Relaxed structures: HfZrSi2O8

One point defect at a time was put into HfZrSi2O8: O vacancy (site 2 of 2); Si vacancy (site 1 of 2); Zr-on-Si antisite (site 1 of 2). The perfect cell has 36 atoms. Its lattice was held, and the atoms relaxed.

A neutral O vacancy (site 2 of 2) in HfZrSi2O8 (I-4m2), 36-atom cell, relaxed in PBE (VASP):
35
Lattice="-6.6488 0 0 0 -6.6488 0 3.3244 -3.3244 9.0267" pbc="T T T"
Hf -6.583 -6.649 0.021
Si -3.326 -3.324 0.006
O -4.52 -6.649 0.417
O -4.552 -3.324 1.092
O -2.104 -3.324 1.095
Si -3.131 -6.649 1.407
Zr -0.007 -3.324 1.503
O -0.021 -5.438 1.897
O -0.021 -1.211 1.897
O -3.292 -5.422 2.57
O -3.292 -1.227 2.57
Si -0.008 -6.649 3.006
Hf -3.333 -3.324 3.005
O -1.245 -3.324 3.44
O 1.214 -3.324 3.419
O -1.216 -6.649 4.11
O 1.214 -6.649 4.092
Zr -3.33 -6.649 4.472
Si -0.009 -3.324 4.514
O -3.376 -4.544 4.944
O -3.376 -2.105 4.944
O 0.001 -4.555 5.598
O 0.001 -2.093 5.598
Hf 0.002 -6.649 6.017
Si -3.379 -3.324 6.042
O -2.088 -6.649 6.446
O 2.086 -6.649 6.44
O -2.132 -3.324 7.114
O 2.087 -3.324 7.21
Si -3.329 -6.649 7.517
Zr -0.036 -3.324 7.524
O 0.011 -7.874 7.944
O 0.011 -5.423 7.944
O -3.333 -7.882 8.608
O -3.333 -5.415 8.608

A neutral Si vacancy (site 1 of 2) in HfZrSi2O8 (I-4m2), 36-atom cell, spin-polarized, relaxed in PBE (VASP):
{"group": "I-4m2", "cell": {"a": 6.649, "c": 18.053}, "sites": [["Hf", "2d", 0, 0.5, 0.75], ["Hf", "4f", 0, 0.5, 0.0819], ["O", "8i", 0, 0.1849, 0.1066], ["O", "8i", 0, 0.1863, 0.7736], ["O", "8i", 0, 0.1869, 0.4344], ["O", "8i", 0, 0.3158, 0.3105], ["O", "8i", 0, 0.3167, 0.9778], ["O", "8i", 0, 0.3175, 0.6436], ["Si", "2c", 0, 0.5, 0.25], ["Si", "4e", 0, 0, 0.1671], ["Si", "4f", 0, 0.5, 0.5828], ["Zr", "2a", 0, 0, 0], ["Zr", "4e", 0, 0, 0.3361]]}

A neutral Zr-on-Si antisite (site 1 of 2) in HfZrSi2O8 (I-4m2), 36-atom cell, relaxed in PBE (VASP):
{"group": "I-4m2", "cell": {"a": 6.649, "c": 18.053}, "sites": [["Hf", "2a", 0, 0, 0], ["Hf", "4e", 0, 0, 0.3408], ["O", "8i", 0, 0.1835, 0.8941], ["O", "8i", 0, 0.1835, 0.2273], ["O", "8i", 0, 0.1854, 0.5567], ["O", "8i", 0, 0.2983, 0.6766], ["O", "8i", 0, 0.3137, 0.0243], ["O", "8i", 0, 0.3152, 0.3572], ["Si", "2b", 0, 0, 0.5], ["Si", "4e", 0, 0, 0.1667], ["Si", "4f", 0, 0.5, 0.0838], ["Zr", "2c", 0, 0.5, 0.25], ["Zr", "2d", 0, 0.5, 0.75], ["Zr", "4f", 0, 0.5, 0.5786]]}
